Relaxed structures: Cd3STe2

In Cd3STe2, every Cd atom was replaced by Mg, Zn, Hg or Pb. Each began in the structure of Cd3STe2, and the atoms and the lattice relaxed within its symmetry.

Cd3STe2 (Imm2), relaxed in BEEF-vdW (VASP):
{"group": "Imm2", "cell": {"a": 4.563, "b": 13.695, "c": 6.407}, "sites": [["Cd", "2b", 0, 0.5, 0.0318], ["Cd", "4d", 0, 0.1531, 0.9834], ["S", "2a", 0, 0, 0.745], ["Te", "4d", 0, 0.3352, 0.7531]]}

Cd3STe2 (Imm2), relaxed in PBEsol+D3(BJ) (SIESTA):
{"group": "Imm2", "cell": {"a": 4.412, "b": 13.26, "c": 6.18}, "sites": [["Cd", "2b", 0, 0.5, 0.9665], ["Cd", "4d", 0, 0.1522, 0.0172], ["S", "2a", 0, 0, 0.2578], ["Te", "4d", 0, 0.3348, 0.2456]]}

Mg3STe2 (Imm2), relaxed in BEEF-vdW (VASP):
{"group": "Imm2", "cell": {"a": 4.415, "b": 13.303, "c": 6.217}, "sites": [["Mg", "2b", 0, 0.5, 0.9597], ["Mg", "4d", 0, 0.1514, 0.0215], ["S", "2a", 0, 0, 0.2543], ["Te", "4d", 0, 0.3362, 0.2465]]}

Zn3STe2 (Imm2), relaxed in BEEF-vdW (VASP):
{"group": "Imm2", "cell": {"a": 4.236, "b": 12.697, "c": 5.947}, "sites": [["S", "2a", 0, 0, 0.2529], ["Te", "4d", 0, 0.3352, 0.2474], ["Zn", "2b", 0, 0.5, 0.9661], ["Zn", "4d", 0, 0.1515, 0.0181]]}

Hg3STe2 (Imm2), relaxed in BEEF-vdW (VASP):
{"group": "Imm2", "cell": {"a": 4.627, "b": 13.902, "c": 6.451}, "sites": [["Hg", "2b", 0, 0.5, 0.0193], ["Hg", "4d", 0, 0.1495, 0.9893], ["S", "2a", 0, 0, 0.7427], ["Te", "4d", 0, 0.3324, 0.7546]]}

Hg3STe2 (Imm2), relaxed in r2SCAN+rVV10 (our DFT code):
{"group": "Imm2", "cell": {"a": 4.479, "b": 13.46, "c": 6.259}, "sites": [["Hg", "2b", 0, 0.5, 0.9746], ["Hg", "4d", 0, 0.1514, 0.0137], ["S", "2a", 0, 0, 0.257], ["Te", "4d", 0, 0.3335, 0.2455]]}

Hg3STe2 (Imm2), relaxed in PBEsol+D3(BJ) (SIESTA):
{"group": "Imm2", "cell": {"a": 4.452, "b": 13.393, "c": 6.236}, "sites": [["Hg", "2b", 0, 0.5, 0.0296], ["Hg", "4d", 0, 0.1509, 0.9844], ["S", "2a", 0, 0, 0.7412], ["Te", "4d", 0, 0.3335, 0.7552]]}

Hg3STe2 (Imm2), held on the lattice of Cd3STe2, relaxed in BEEF-vdW (VASP):
{"group": "Imm2", "cell": {"a": 4.563, "b": 13.695, "c": 6.407}, "sites": [["Hg", "2b", 0, 0.5, 0.9794], ["Hg", "4d", 0, 0.1495, 0.0109], ["S", "2a", 0, 0, 0.2586], ["Te", "4d", 0, 0.3323, 0.2451]]}

Hg3STe2 (Imm2), held on the lattice of Cd3STe2, relaxed in r2SCAN+rVV10 (our DFT code):
{"group": "Imm2", "cell": {"a": 4.457, "b": 13.389, "c": 6.252}, "sites": [["Hg", "2b", 0, 0.5, 0.0261], ["Hg", "4d", 0, 0.1515, 0.9861], ["S", "2a", 0, 0, 0.7427], ["Te", "4d", 0, 0.3336, 0.7545]]}
